Relaxed structures: ZrRuFeGe

In ZrRuFeGe, every Ge atom was replaced by Si, Sn or Pb. Each began in the structure of ZrRuFeGe, and the atoms and the lattice relaxed within its symmetry.

ZrRuFeGe (F-43m), relaxed in optPBE-vdW (VASP):
{"group": "F-43m", "cell": {"a": 6.184}, "sites": [["Fe", "4c", 0.25, 0.25, 0.25], ["Ge", "4b", 0, 0, 0.5], ["Ru", "4d", 0.25, 0.25, 0.75], ["Zr", "4a", 0, 0, 0]]}

ZrRuFeGe (F-43m), relaxed in B1WC (VASP):
{"group": "F-43m", "cell": {"a": 6.077}, "sites": [["Fe", "4c", 0.25, 0.25, 0.25], ["Ge", "4b", 0, 0, 0.5], ["Ru", "4d", 0.25, 0.25, 0.75], ["Zr", "4a", 0, 0, 0]]}

ZrRuFeGe (F-43m), relaxed in vdW-DF-C09 (SIESTA):
{"group": "F-43m", "cell": {"a": 6.122}, "sites": [["Fe", "4c", 0.25, 0.25, 0.25], ["Ge", "4b", 0, 0, 0.5], ["Ru", "4d", 0.25, 0.25, 0.75], ["Zr", "4a", 0, 0, 0]]}

ZrRuFeSi (F-43m), relaxed in PBEsol (VASP):
{"group": "F-43m", "cell": {"a": 6.023}, "sites": [["Fe", "4c", 0.25, 0.25, 0.25], ["Ru", "4d", 0.25, 0.25, 0.75], ["Si", "4b", 0, 0, 0.5], ["Zr", "4a", 0, 0, 0]]}

ZrRuFeSi (F-43m), relaxed in optPBE-vdW (VASP):
{"group": "F-43m", "cell": {"a": 6.11}, "sites": [["Fe", "4c", 0.25, 0.25, 0.25], ["Ru", "4d", 0.25, 0.25, 0.75], ["Si", "4b", 0, 0, 0.5], ["Zr", "4a", 0, 0, 0]]}

ZrRuFeSi (F-43m), relaxed in B1WC (VASP):
{"group": "F-43m", "cell": {"a": 6.009}, "sites": [["Fe", "4c", 0.25, 0.25, 0.25], ["Ru", "4d", 0.25, 0.25, 0.75], ["Si", "4b", 0, 0, 0.5], ["Zr", "4a", 0, 0, 0]]}

ZrRuFeSn (F-43m), relaxed in PBEsol (VASP):
{"group": "F-43m", "cell": {"a": 6.294}, "sites": [["Fe", "4c", 0.25, 0.25, 0.25], ["Ru", "4d", 0.25, 0.25, 0.75], ["Sn", "4b", 0, 0, 0.5], ["Zr", "4a", 0, 0, 0]]}

ZrRuFeSn (F-43m), relaxed in optPBE-vdW (VASP):
{"group": "F-43m", "cell": {"a": 6.388}, "sites": [["Fe", "4c", 0.25, 0.25, 0.25], ["Ru", "4d", 0.25, 0.25, 0.75], ["Sn", "4b", 0, 0, 0.5], ["Zr", "4a", 0, 0, 0]]}

ZrRuFePb (F-43m), relaxed in PBEsol (VASP):
{"group": "F-43m", "cell": {"a": 6.374}, "sites": [["Fe", "4c", 0.25, 0.25, 0.25], ["Pb", "4b", 0, 0, 0.5], ["Ru", "4d", 0.25, 0.25, 0.75], ["Zr", "4a", 0, 0, 0]]}

ZrRuFePb (F-43m), relaxed in optPBE-vdW (VASP):
{"group": "F-43m", "cell": {"a": 6.478}, "sites": [["Fe", "4c", 0.25, 0.25, 0.25], ["Pb", "4b", 0, 0, 0.5], ["Ru", "4d", 0.25, 0.25, 0.75], ["Zr", "4a", 0, 0, 0]]}

ZrRuFePb (F-43m), relaxed in vdW-DF-C09 (SIESTA):
{"group": "F-43m", "cell": {"a": 6.408}, "sites": [["Fe", "4c", 0.25, 0.25, 0.25], ["Pb", "4b", 0, 0, 0.5], ["Ru", "4d", 0.25, 0.25, 0.75], ["Zr", "4a", 0, 0, 0]]}

ZrRuFeSn (F-43m), held on the lattice of ZrRuFeGe, spin-polarized, relaxed in r2SCAN (VASP):
{"group": "F-43m", "cell": {"a": 6.129}, "sites": [["Fe", "4c", 0.25, 0.25, 0.25], ["Ru", "4d", 0.25, 0.25, 0.75], ["Sn", "4b", 0, 0, 0.5], ["Zr", "4a", 0, 0, 0]]}

ZrRuFeSn (F-43m), held on the lattice of ZrRuFeGe, spin-polarized, relaxed in PBEsol (VASP):
{"group": "F-43m", "cell": {"a": 6.092}, "sites": [["Fe", "4c", 0.25, 0.25, 0.25], ["Ru", "4d", 0.25, 0.25, 0.75], ["Sn", "4b", 0, 0, 0.5], ["Zr", "4a", 0, 0, 0]]}

ZrRuFeSn (F-43m), held on the lattice of ZrRuFeGe, spin-polarized, relaxed in optPBE-vdW (VASP):
{"group": "F-43m", "cell": {"a": 6.184}, "sites": [["Fe", "4c", 0.25, 0.25, 0.25], ["Ru", "4d", 0.25, 0.25, 0.75], ["Sn", "4b", 0, 0, 0.5], ["Zr", "4a", 0, 0, 0]]}
